Relaxed structures: SnGe7S2Se6

Biaxial strain was applied to SnGe7S2Se6 in the (001) plane. Positive strain is tensile. Indices refer to the conventional cell of the ordered crystal (Pm). The atoms and the rest of the lattice relaxed, so that the only stress is the imposed one.

SnGe7S2Se6 (Pm), -1.6% biaxial strain in the (001) plane, relaxed in rev-vdW-DF2 (VASP):
{"group": "Pm", "cell": {"a": 4.285, "b": 3.824, "c": 22.257, "beta": 90.66}, "sites": [["Ge", "1a", 0.5999, 0, 0.6882], ["Ge", "1a", 0.6052, 0, 0.1846], ["Ge", "1a", 0.8657, 0, 0.9394], ["Ge", "1a", 0.9086, 0, 0.4344], ["Ge", "1b", 0.099, 0.5, 0.0594], ["Ge", "1b", 0.3937, 0.5, 0.8187], ["Ge", "1b", 0.3994, 0.5, 0.3104], ["S", "1a", 0.5256, 0, 0.5792], ["S", "1b", 0.4938, 0.5, 0.9273], ["Se", "1a", 0.5051, 0, 0.0701], ["Se", "1a", 0.9853, 0, 0.8262], ["Se", "1a", 0.9941, 0, 0.3198], ["Se", "1b", 0.0103, 0.5, 0.1748], ["Se", "1b", 0.0107, 0.5, 0.6822], ["Se", "1b", 0.5008, 0.5, 0.4261], ["Sn", "1b", 0.1029, 0.5, 0.5591]]}

SnGe7S2Se6 (Pm), -0.8% biaxial strain in the (001) plane, relaxed in rev-vdW-DF2 (VASP):
{"group": "Pm", "cell": {"a": 4.32, "b": 3.855, "c": 22.183, "beta": 90.61}, "sites": [["Ge", "1a", 0.6021, 0, 0.6876], ["Ge", "1a", 0.6055, 0, 0.1849], ["Ge", "1a", 0.8637, 0, 0.9396], ["Ge", "1a", 0.9058, 0, 0.4348], ["Ge", "1b", 0.0999, 0.5, 0.0593], ["Ge", "1b", 0.3919, 0.5, 0.8188], ["Ge", "1b", 0.3976, 0.5, 0.3102], ["S", "1a", 0.5255, 0, 0.5784], ["S", "1b", 0.4963, 0.5, 0.9274], ["Se", "1a", 0.5012, 0, 0.0702], ["Se", "1a", 0.988, 0, 0.8264], ["Se", "1a", 0.9971, 0, 0.3201], ["Se", "1b", 0.0059, 0.5, 0.1749], ["Se", "1b", 0.0087, 0.5, 0.6824], ["Se", "1b", 0.5034, 0.5, 0.4259], ["Sn", "1b", 0.1074, 0.5, 0.5592]]}

SnGe7S2Se6 (Pm), +0.8% biaxial strain in the (001) plane, relaxed in rev-vdW-DF2 (VASP):
{"group": "Pm", "cell": {"a": 4.39, "b": 3.917, "c": 22.05, "beta": 90.6}, "sites": [["Ge", "1a", 0.6065, 0, 0.6869], ["Ge", "1a", 0.6082, 0, 0.1853], ["Ge", "1a", 0.8609, 0, 0.9398], ["Ge", "1a", 0.8999, 0, 0.4355], ["Ge", "1b", 0.1032, 0.5, 0.0591], ["Ge", "1b", 0.3887, 0.5, 0.8189], ["Ge", "1b", 0.392, 0.5, 0.31], ["S", "1a", 0.5228, 0, 0.5774], ["S", "1b", 0.5025, 0.5, 0.9275], ["Se", "1a", 0.0015, 0, 0.3206], ["Se", "1a", 0.4946, 0, 0.0705], ["Se", "1a", 0.9939, 0, 0.8266], ["Se", "1b", 0.0037, 0.5, 0.6823], ["Se", "1b", 0.5079, 0.5, 0.4257], ["Se", "1b", 0.9988, 0.5, 0.1748], ["Sn", "1b", 0.1151, 0.5, 0.5592]]}

SnGe7S2Se6 (Pm), +1.6% biaxial strain in the (001) plane, relaxed in rev-vdW-DF2 (VASP):
{"group": "Pm", "cell": {"a": 4.425, "b": 3.948, "c": 21.983, "beta": 90.57}, "sites": [["Ge", "1a", 0.6073, 0, 0.6867], ["Ge", "1a", 0.6094, 0, 0.1854], ["Ge", "1a", 0.8599, 0, 0.9399], ["Ge", "1a", 0.8978, 0, 0.4357], ["Ge", "1b", 0.1048, 0.5, 0.059], ["Ge", "1b", 0.3876, 0.5, 0.8189], ["Ge", "1b", 0.3904, 0.5, 0.31], ["S", "1a", 0.5203, 0, 0.5771], ["S", "1b", 0.5059, 0.5, 0.9275], ["Se", "1a", 0.0046, 0, 0.3208], ["Se", "1a", 0.4914, 0, 0.0706], ["Se", "1a", 0.9973, 0, 0.8267], ["Se", "1b", 0, 0.5, 0.6823], ["Se", "1b", 0.5107, 0.5, 0.4257], ["Se", "1b", 0.9953, 0.5, 0.1747], ["Sn", "1b", 0.1174, 0.5, 0.5591]]}

SnGe7S2Se6 (Pm), +1.6% biaxial strain in the (001) plane, other dimensions held, relaxed in rev-vdW-DF2 (VASP):
{"group": "Pm", "cell": {"a": 4.425, "b": 3.948, "c": 22.123, "beta": 90.62}, "sites": [["Ge", "1a", 0.6091, 0, 0.1849], ["Ge", "1a", 0.6098, 0, 0.6863], ["Ge", "1a", 0.8576, 0, 0.9396], ["Ge", "1a", 0.8987, 0, 0.4351], ["Ge", "1b", 0.1039, 0.5, 0.0596], ["Ge", "1b", 0.3857, 0.5, 0.8195], ["Ge", "1b", 0.3906, 0.5, 0.3104], ["S", "1a", 0.5223, 0, 0.5773], ["S", "1b", 0.5033, 0.5, 0.9275], ["Se", "1a", 0.0043, 0, 0.3208], ["Se", "1a", 0.4912, 0, 0.0707], ["Se", "1a", 0.9948, 0, 0.827], ["Se", "1b", 0.0027, 0.5, 0.682], ["Se", "1b", 0.511, 0.5, 0.4254], ["Se", "1b", 0.9957, 0.5, 0.1746], ["Sn", "1b", 0.1193, 0.5, 0.5595]]}
